Relaxed structures: Au

In pure Au, a fraction x of the Au atoms was replaced by Co. Every composition used one cell of 4 atoms, and the atoms and the lattice relaxed.

CoAu3 (Pm-3m), spin-polarized, not the ground state, relaxed in PBEsol (VASP):
{"group": "Pm-3m", "cell": {"a": 3.964}, "sites": [["Au", "3c", 0, 0.5, 0.5], ["Co", "1a", 0, 0, 0]]}

CoAu (P4/mmm), spin-polarized, relaxed in PBEsol (VASP):
{"group": "P4/mmm", "cell": {"a": 2.726, "c": 3.719}, "sites": [["Au", "1d", 0.5, 0.5, 0.5], ["Co", "1a", 0, 0, 0]]}

Co3Au (Pm-3m), spin-polarized, relaxed in PBEsol (VASP):
{"group": "Pm-3m", "cell": {"a": 3.642}, "sites": [["Au", "1b", 0.5, 0.5, 0.5], ["Co", "3d", 0, 0, 0.5]]}
